Relaxed structures: SrBi2S4

In SrBi2S4, one S atom in 16 (next to 4 Bi) was replaced by O, Cl or As. All runs used one cell of 28 atoms, in which the atoms and the lattice relaxed.

SrBi2S4 (Cmcm), relaxed in r2SCAN+D3(BJ)-ATM (our DFT code):
{"group": "Cmcm", "cell": {"a": 4.021, "b": 13.279, "c": 13.638}, "sites": [["Bi", "8f", 0, 0.3662, 0.0719], ["S", "4a", 0, 0, 0], ["S", "4c", 0, 0.4552, 0.25], ["S", "8f", 0, 0.2719, 0.6183], ["Sr", "4c", 0, 0.114, 0.25]]}

SrBi2S4 (started in Cmcm), relaxed in TM (VASP):
{"group": "P2_1/m", "cell": {"a": 4.02, "b": 13.625, "c": 6.915, "beta": 106.9}, "sites": [["Bi", "4f", 0.3657, 0.5713, 0.7314], ["S", "2a", 0, 0, 0], ["S", "2e", 0.4536, 0.75, 0.9074], ["S", "4f", 0.2727, 0.1188, 0.5453], ["Sr", "2e", 0.1132, 0.75, 0.2265]]}

O substituting for S (next to 4 Bi) in SrBi2S4 (Cmcm), 1 in 16, relaxed in r2SCAN (our DFT code) (doubtful: the cell's symmetry or starting geometry may have kept it from a lower structure):
{"group": "P-1", "cell": {"a": 6.87, "b": 8.043, "c": 14.242, "alpha": 74.65, "beta": 87.1, "gamma": 73.55}, "sites": [["Bi", "2i", 0.2188, 0.1143, 0.0577], ["Bi", "2i", 0.2597, 0.9671, 0.4265], ["Bi", "2i", 0.2684, 0.4707, 0.4239], ["Bi", "2i", 0.28, 0.6274, 0.0714], ["O", "1a", 0, 0, 0], ["S", "1c", 0, 0.5, 0], ["S", "2i", 0.016, 0.2318, 0.5133], ["S", "2i", 0.0845, 0.1001, 0.2437], ["S", "2i", 0.0889, 0.6056, 0.2463], ["S", "2i", 0.4519, 0.1881, 0.8837], ["S", "2i", 0.4565, 0.819, 0.6161], ["S", "2i", 0.4591, 0.3362, 0.6178], ["S", "2i", 0.4671, 0.6936, 0.8843], ["Sr", "2i", 0.2299, 0.5672, 0.7574], ["Sr", "2i", 0.2399, 0.0736, 0.7366]]}

O substituting for S (next to 4 Bi) in SrBi2S4 (Cmcm), 1 in 16, relaxed in r2SCAN+D3(BJ)-ATM (our DFT code) (doubtful: the cell's symmetry or starting geometry may have kept it from a lower structure):
{"group": "P-1", "cell": {"a": 6.839, "b": 7.997, "c": 14.184, "alpha": 74.51, "beta": 87.12, "gamma": 73.54}, "sites": [["Bi", "2i", 0.2202, 0.1162, 0.0578], ["Bi", "2i", 0.2616, 0.9677, 0.4261], ["Bi", "2i", 0.2667, 0.4711, 0.4244], ["Bi", "2i", 0.2792, 0.6302, 0.0709], ["O", "1a", 0, 0, 0], ["S", "1c", 0, 0.5, 0], ["S", "2i", 0.0139, 0.2349, 0.5116], ["S", "2i", 0.0854, 0.1008, 0.2437], ["S", "2i", 0.0887, 0.6064, 0.2459], ["S", "2i", 0.4507, 0.189, 0.8831], ["S", "2i", 0.4564, 0.82, 0.6167], ["S", "2i", 0.4582, 0.3348, 0.6181], ["S", "2i", 0.4681, 0.6947, 0.8839], ["Sr", "2i", 0.2306, 0.5673, 0.7563], ["Sr", "2i", 0.2397, 0.0726, 0.7376]]}

O substituting for S (next to 4 Bi) in SrBi2S4 (Cmcm), 1 in 16, relaxed in TM (VASP) (doubtful: the cell's symmetry or starting geometry may have kept it from a lower structure):
{"group": "P-1", "cell": {"a": 6.804, "b": 7.981, "c": 14.208, "alpha": 74.3, "beta": 87.02, "gamma": 73.39}, "sites": [["Bi", "2i", 0.2248, 0.121, 0.0592], ["Bi", "2i", 0.2642, 0.9665, 0.4272], ["Bi", "2i", 0.2657, 0.4729, 0.424], ["Bi", "2i", 0.2753, 0.6411, 0.0676], ["O", "1a", 0, 0, 0], ["S", "1c", 0, 0.5, 0], ["S", "2i", 0.016, 0.2336, 0.5134], ["S", "2i", 0.0905, 0.102, 0.2443], ["S", "2i", 0.0913, 0.6083, 0.2446], ["S", "2i", 0.4484, 0.1899, 0.8827], ["S", "2i", 0.4541, 0.819, 0.6174], ["S", "2i", 0.4543, 0.3355, 0.618], ["S", "2i", 0.4725, 0.6946, 0.884], ["Sr", "2i", 0.231, 0.566, 0.7572], ["Sr", "2i", 0.2382, 0.0702, 0.7389]]}

O substituting for S (next to 4 Bi) in SrBi2S4 (Cmcm), 1 in 16, relaxed in HSE06 (our DFT code) (doubtful: the cell's symmetry or starting geometry may have kept it from a lower structure):
{"group": "P-1", "cell": {"a": 6.854, "b": 8.045, "c": 14.204, "alpha": 74.97, "beta": 87.15, "gamma": 73.63}, "sites": [["Bi", "2i", 0.2181, 0.1124, 0.0578], ["Bi", "2i", 0.2566, 0.9657, 0.4273], ["Bi", "2i", 0.2718, 0.4698, 0.4227], ["Bi", "2i", 0.2804, 0.6256, 0.0714], ["O", "1a", 0, 0, 0], ["S", "1c", 0, 0.5, 0], ["S", "2i", 0.0191, 0.2263, 0.516], ["S", "2i", 0.083, 0.0991, 0.2436], ["S", "2i", 0.0904, 0.6034, 0.2468], ["S", "2i", 0.4538, 0.186, 0.8843], ["S", "2i", 0.4562, 0.8169, 0.6156], ["S", "2i", 0.4611, 0.3384, 0.6176], ["S", "2i", 0.4682, 0.691, 0.8851], ["Sr", "2i", 0.2289, 0.5672, 0.7592], ["Sr", "2i", 0.2386, 0.0764, 0.7346]]}

Cl substituting for S (next to 4 Bi) in SrBi2S4 (Cmcm), 1 in 16, relaxed in r2SCAN (our DFT code) (doubtful: the cell's symmetry or starting geometry may have kept it from a lower structure):
{"group": "P-1", "cell": {"a": 6.928, "b": 8.287, "c": 14.286, "alpha": 73.34, "beta": 84.98, "gamma": 72.57}, "sites": [["Bi", "2i", 0.262, 0.971, 0.4294], ["Bi", "2i", 0.272, 0.4638, 0.4335], ["Bi", "2i", 0.272, 0.6309, 0.0807], ["Bi", "2i", 0.2799, 0.151, 0.0741], ["Cl", "1a", 0, 0, 0], ["S", "1c", 0, 0.5, 0], ["S", "2i", 0.0137, 0.2357, 0.512], ["S", "2i", 0.0831, 0.1071, 0.2487], ["S", "2i", 0.0852, 0.6011, 0.2507], ["S", "2i", 0.4605, 0.821, 0.6155], ["S", "2i", 0.4607, 0.3327, 0.6169], ["S", "2i", 0.4621, 0.191, 0.8809], ["S", "2i", 0.4639, 0.6956, 0.8803], ["Sr", "2i", 0.2253, 0.0772, 0.7331], ["Sr", "2i", 0.2311, 0.564, 0.7545]]}

Cl substituting for S (next to 4 Bi) in SrBi2S4 (Cmcm), 1 in 16, relaxed in r2SCAN+D3(BJ)-ATM (our DFT code) (doubtful: the cell's symmetry or starting geometry may have kept it from a lower structure):
{"group": "P-1", "cell": {"a": 6.891, "b": 8.254, "c": 14.221, "alpha": 73.31, "beta": 85.1, "gamma": 72.55}, "sites": [["Bi", "2i", 0.263, 0.9703, 0.4295], ["Bi", "2i", 0.2707, 0.4645, 0.4334], ["Bi", "2i", 0.2727, 0.6311, 0.0804], ["Bi", "2i", 0.2796, 0.151, 0.074], ["Cl", "1a", 0, 0, 0], ["S", "1c", 0, 0.5, 0], ["S", "2i", 0.012, 0.2378, 0.5105], ["S", "2i", 0.0833, 0.1062, 0.2485], ["S", "2i", 0.0848, 0.6017, 0.2505], ["S", "2i", 0.4605, 0.3319, 0.6174], ["S", "2i", 0.4605, 0.8215, 0.6162], ["S", "2i", 0.4607, 0.1917, 0.8803], ["S", "2i", 0.4617, 0.6967, 0.8801], ["Sr", "2i", 0.227, 0.0764, 0.7344], ["Sr", "2i", 0.231, 0.5652, 0.7528]]}

Cl substituting for S (next to 4 Bi) in SrBi2S4 (Cmcm), 1 in 16, relaxed in TM (VASP) (doubtful: the cell's symmetry or starting geometry may have kept it from a lower structure):
{"group": "P-1", "cell": {"a": 6.857, "b": 8.26, "c": 14.213, "alpha": 73.2, "beta": 85.18, "gamma": 72.45}, "sites": [["Bi", "2i", 0.2643, 0.9697, 0.43], ["Bi", "2i", 0.2699, 0.4646, 0.4342], ["Bi", "2i", 0.2742, 0.631, 0.0798], ["Bi", "2i", 0.2799, 0.1518, 0.0731], ["Cl", "1a", 0, 0, 0], ["S", "1c", 0, 0.5, 0], ["S", "2i", 0.011, 0.2389, 0.51], ["S", "2i", 0.086, 0.1054, 0.2483], ["S", "2i", 0.0869, 0.6018, 0.2506], ["S", "2i", 0.4578, 0.6984, 0.8798], ["S", "2i", 0.4594, 0.1926, 0.8799], ["S", "2i", 0.46, 0.8214, 0.6169], ["S", "2i", 0.4609, 0.3307, 0.6182], ["Sr", "2i", 0.2275, 0.0755, 0.7352], ["Sr", "2i", 0.2301, 0.566, 0.7515]]}

Cl substituting for S (next to 4 Bi) in SrBi2S4 (Cmcm), 1 in 16, relaxed in HSE06 (our DFT code) (doubtful: the cell's symmetry or starting geometry may have kept it from a lower structure):
{"group": "P-1", "cell": {"a": 6.916, "b": 8.265, "c": 14.259, "alpha": 73.47, "beta": 84.95, "gamma": 72.71}, "sites": [["Bi", "2i", 0.2605, 0.9726, 0.4294], ["Bi", "2i", 0.271, 0.6315, 0.0807], ["Bi", "2i", 0.2736, 0.4632, 0.4337], ["Bi", "2i", 0.2801, 0.1517, 0.0738], ["Cl", "1a", 0, 0, 0], ["S", "1c", 0, 0.5, 0], ["S", "2i", 0.0159, 0.233, 0.5133], ["S", "2i", 0.0837, 0.108, 0.2491], ["S", "2i", 0.0869, 0.6007, 0.2509], ["S", "2i", 0.4608, 0.3342, 0.6162], ["S", "2i", 0.4617, 0.8205, 0.6148], ["S", "2i", 0.4638, 0.1902, 0.8816], ["S", "2i", 0.4671, 0.6933, 0.8806], ["Sr", "2i", 0.223, 0.0782, 0.7322], ["Sr", "2i", 0.2302, 0.5627, 0.7562]]}

As substituting for S (next to 4 Bi) in SrBi2S4 (Cmcm), 1 in 16, spin-polarized, relaxed in r2SCAN (our DFT code) (doubtful: the cell's symmetry or starting geometry may have kept it from a lower structure):
{"group": "P-1", "cell": {"a": 6.99, "b": 8.12, "c": 14.33, "alpha": 73.55, "beta": 85.72, "gamma": 73.09}, "sites": [["As", "1a", 0, 0, 0], ["Bi", "2i", 0.2607, 0.9687, 0.4289], ["Bi", "2i", 0.2718, 0.4709, 0.425], ["Bi", "2i", 0.2728, 0.6437, 0.0713], ["Bi", "2i", 0.275, 0.1474, 0.0729], ["S", "1c", 0, 0.5, 0], ["S", "2i", 0.0166, 0.2297, 0.5137], ["S", "2i", 0.0879, 0.6047, 0.2505], ["S", "2i", 0.0897, 0.1034, 0.2505], ["S", "2i", 0.4332, 0.7054, 0.8828], ["S", "2i", 0.4504, 0.1926, 0.8831], ["S", "2i", 0.4607, 0.3346, 0.6181], ["S", "2i", 0.4616, 0.8157, 0.6179], ["Sr", "2i", 0.2266, 0.0752, 0.7326], ["Sr", "2i", 0.2267, 0.5642, 0.756]]}

As substituting for S (next to 4 Bi) in SrBi2S4 (Cmcm), 1 in 16, spin-polarized, relaxed in r2SCAN+D3(BJ)-ATM (our DFT code) (doubtful: the cell's symmetry or starting geometry may have kept it from a lower structure):
{"group": "P-1", "cell": {"a": 6.958, "b": 8.084, "c": 14.261, "alpha": 73.54, "beta": 84.76, "gamma": 73.07}, "sites": [["As", "1a", 0, 0, 0], ["Bi", "2i", 0.2629, 0.3971, 0.5714], ["Bi", "2i", 0.2696, 0.8967, 0.5741], ["Bi", "2i", 0.2732, 0.7149, 0.9283], ["Bi", "2i", 0.275, 0.2203, 0.9273], ["S", "1c", 0, 0.5, 0], ["S", "2i", 0.0145, 0.7453, 0.4879], ["S", "2i", 0.0877, 0.8549, 0.7497], ["S", "2i", 0.0899, 0.353, 0.7496], ["S", "2i", 0.4321, 0.5882, 0.1177], ["S", "2i", 0.4494, 0.0756, 0.1176], ["S", "2i", 0.4602, 0.9518, 0.3817], ["S", "2i", 0.4612, 0.4354, 0.3816], ["Sr", "2i", 0.2268, 0.3199, 0.2455], ["Sr", "2i", 0.2274, 0.8088, 0.2662]]}

As substituting for S (next to 4 Bi) in SrBi2S4 (Cmcm), 1 in 16, spin-polarized, relaxed in TM (VASP) (doubtful: the cell's symmetry or starting geometry may have kept it from a lower structure):
{"group": "P-1", "cell": {"a": 6.933, "b": 8.074, "c": 14.245, "alpha": 73.56, "beta": 85.75, "gamma": 72.98}, "sites": [["As", "1a", 0, 0, 0], ["Bi", "2i", 0.2658, 0.9678, 0.4288], ["Bi", "2i", 0.2685, 0.4702, 0.4274], ["Bi", "2i", 0.274, 0.643, 0.0718], ["Bi", "2i", 0.275, 0.1479, 0.0716], ["S", "1c", 0, 0.5, 0], ["S", "2i", 0.0133, 0.2359, 0.511], ["S", "2i", 0.0906, 0.6034, 0.2505], ["S", "2i", 0.0934, 0.1005, 0.2503], ["S", "2i", 0.4305, 0.7062, 0.882], ["S", "2i", 0.4477, 0.1942, 0.8816], ["S", "2i", 0.4584, 0.333, 0.6186], ["S", "2i", 0.4597, 0.8188, 0.6189], ["Sr", "2i", 0.2249, 0.5669, 0.7535], ["Sr", "2i", 0.2266, 0.0747, 0.736]]}

As substituting for S (next to 4 Bi) in SrBi2S4 (Cmcm), 1 in 16, spin-polarized, relaxed in HSE06 (our DFT code) (doubtful: the cell's symmetry or starting geometry may have kept it from a lower structure):
{"group": "P-1", "cell": {"a": 6.975, "b": 8.118, "c": 14.312, "alpha": 73.57, "beta": 85.68, "gamma": 73.12}, "sites": [["As", "1a", 0, 0, 0], ["Bi", "2i", 0.2574, 0.968, 0.4297], ["Bi", "2i", 0.2735, 0.6444, 0.0705], ["Bi", "2i", 0.2754, 0.1474, 0.0731], ["Bi", "2i", 0.2756, 0.4715, 0.4232], ["S", "1c", 0, 0.5, 0], ["S", "2i", 0.0187, 0.2235, 0.5159], ["S", "2i", 0.0886, 0.6062, 0.2504], ["S", "2i", 0.0894, 0.1045, 0.2506], ["S", "2i", 0.4345, 0.7048, 0.8833], ["S", "2i", 0.4521, 0.1912, 0.8843], ["S", "2i", 0.4611, 0.8119, 0.6177], ["S", "2i", 0.4618, 0.3365, 0.6182], ["Sr", "2i", 0.2254, 0.0748, 0.7309], ["Sr", "2i", 0.2256, 0.5628, 0.7576]]}
